Relaxed structures: Co2Cu3Al2

Biaxial strain was applied to Co2Cu3Al2 in the (0001) plane. Positive strain is tensile. The atoms and the rest of the lattice relaxed, so that the only stress is the imposed one.

Co2Cu3Al2 (R3m), -1% biaxial strain in the (0001) plane, spin-polarized, relaxed in PBEsol (VASP):
{"group": "R3m", "cell": {"a": 2.583, "c": 42.928}, "sites": [["Al", "3a", 0, 0, 0.1396], ["Al", "3a", 0, 0, 0.5721], ["Co", "3a", 0, 0, 0.0015], ["Co", "3a", 0, 0, 0.4284], ["Cu", "3a", 0, 0, 0.2876], ["Cu", "3a", 0, 0, 0.7149], ["Cu", "3a", 0, 0, 0.856]]}

Co2Cu3Al2 (R3m), -0.5% biaxial strain in the (0001) plane, spin-polarized, relaxed in PBEsol (VASP):
{"group": "R3m", "cell": {"a": 2.596, "c": 42.804}, "sites": [["Al", "3a", 0, 0, 0.1396], ["Al", "3a", 0, 0, 0.5721], ["Co", "3a", 0, 0, 0.0015], ["Co", "3a", 0, 0, 0.4284], ["Cu", "3a", 0, 0, 0.2876], ["Cu", "3a", 0, 0, 0.7149], ["Cu", "3a", 0, 0, 0.856]]}

Co2Cu3Al2 (R3m), +0.5% biaxial strain in the (0001) plane, spin-polarized, relaxed in PBEsol (VASP):
{"group": "R3m", "cell": {"a": 2.623, "c": 42.554}, "sites": [["Al", "3a", 0, 0, 0.4278], ["Al", "3a", 0, 0, 0.8605], ["Co", "3a", 0, 0, 0.5717], ["Co", "3a", 0, 0, 0.9984], ["Cu", "3a", 0, 0, 0.144], ["Cu", "3a", 0, 0, 0.2851], ["Cu", "3a", 0, 0, 0.7123]]}

Co2Cu3Al2 (R3m), +1% biaxial strain in the (0001) plane, spin-polarized, relaxed in PBEsol (VASP):
{"group": "R3m", "cell": {"a": 2.636, "c": 42.431}, "sites": [["Al", "3a", 0, 0, 0.1394], ["Al", "3a", 0, 0, 0.5722], ["Co", "3a", 0, 0, 0.0016], ["Co", "3a", 0, 0, 0.4282], ["Cu", "3a", 0, 0, 0.2877], ["Cu", "3a", 0, 0, 0.7148], ["Cu", "3a", 0, 0, 0.856]]}

Co2Cu3Al2 (R3m), +1% biaxial strain in the (0001) plane, other dimensions held, spin-polarized, relaxed in PBEsol (VASP):
{"group": "R3m", "cell": {"a": 2.636, "c": 42.679}, "sites": [["Al", "3a", 0, 0, 0.1394], ["Al", "3a", 0, 0, 0.5722], ["Co", "3a", 0, 0, 0.0016], ["Co", "3a", 0, 0, 0.4283], ["Cu", "3a", 0, 0, 0.2877], ["Cu", "3a", 0, 0, 0.7149], ["Cu", "3a", 0, 0, 0.856]]}
